Computed properties of MgNiP (P63/mmc)

The starting structure is a calculated one from the Alexandria database (agm003273419).

r2SCAN: meta-GGA DFT (VASP), gave the structure
HSE06: hybrid DFT (VASP), at the r2SCAN geometry
PBEsol: plane-wave DFT (VASP), relaxed for itself
SevenNet-l3i5: machine-learned potential, relaxed for itself

Computing times, on virtual CPUs of a shared Intel Xeon server
Method | k-points | One run
r2SCAN (VASP) | 11×11×5 | not given
r2SCAN (GPAW) | 11×11×5 | 2.4 min on 8 CPUs
PBEsol (VASP) | 11×11×5 | not given
SCAN (GPAW) | 11×11×5 | 6.2 min on 2 CPUs
MS-B86bl (VASP) | 11×11×5 | not given
HSE06 (VASP) | 12×12×6 | not given
SevenNet-l3i5 | n/a | under 1 s on 1 CPU
PBEsol+DMFT (w2dynamics) | 16×16×8 | not given
One run is the wall time to compute the 6-atom cell from scratch, at fixed geometry with those k-points, plus any analysis of its bands, orbitals and charges, which differs between methods. HSE06 (VASP) takes its exact exchange from every second k-point along each axis. DMFT's k-points and times are for primitive cells, which can have fewer atoms, and one run covers its bands and all the iterations of its loop.

The properties listed below are for a state with no moment on Ni. The formation energy's elemental references include orthorhombic P. HSE06 tends to make a metal's bands too wide and its moments too large, so a GGA is often nearer to measurement. The density of states is a broadened average over interpolated bands, and can be 20% or more from the value at the Fermi level itself.

data_MgNiP
_symmetry_space_group_name_H-M 'P63/mmc'
_symmetry_Int_Tables_number 194
_cell_length_a 3.728
_cell_length_b 3.728
_cell_length_c 7.352
_cell_angle_alpha 90
_cell_angle_beta 90
_cell_angle_gamma 120
loop_
_atom_site_label
_atom_site_fract_x
_atom_site_fract_y
_atom_site_fract_z
Mg1 0 0 0
P1 0.6667 0.3333 0.25
Ni1 0.3333 0.6667 0.25

Property | r2SCAN | HSE06 | PBEsol | SevenNet-l3i5
Formation energy (eV/atom) | −0.605 | n/a | −0.588 | −0.580
Volume per atom (Å³) | 14.75 | n/a | 14.65 | 14.98
Bulk modulus (GPa) | n/a | n/a | 105 | 94
Density of states at E_F (states/eV per atom) | 0.52 | 0.43 | 0.56 | n/a
Shear modulus (GPa) | n/a | n/a | 41 | 28
Debye temperature from elasticity (K) | n/a | n/a | 423 | 349
Highest phonon at Γ (cm⁻¹) | n/a | n/a | 413 | 380

It has no band gap in r2SCAN, and the states at the Fermi level are mainly Ni d. It has none in HSE06 either. Dynamical mean-field theory (PBEsol+DMFT in w2dynamics; U = 8.5 eV and J = 0.93 eV on Ni d; a static U of 2 eV on P p) describes the paramagnet at 600 K. Such results depend on U and J, and some true Mott insulators stay metals. The paramagnet is a Fermi liquid. It has a mass enhancement of 1.2 and no large unscreened d moment.

At 0 K, PBEsol finds no imaginary vibration at the zone centre.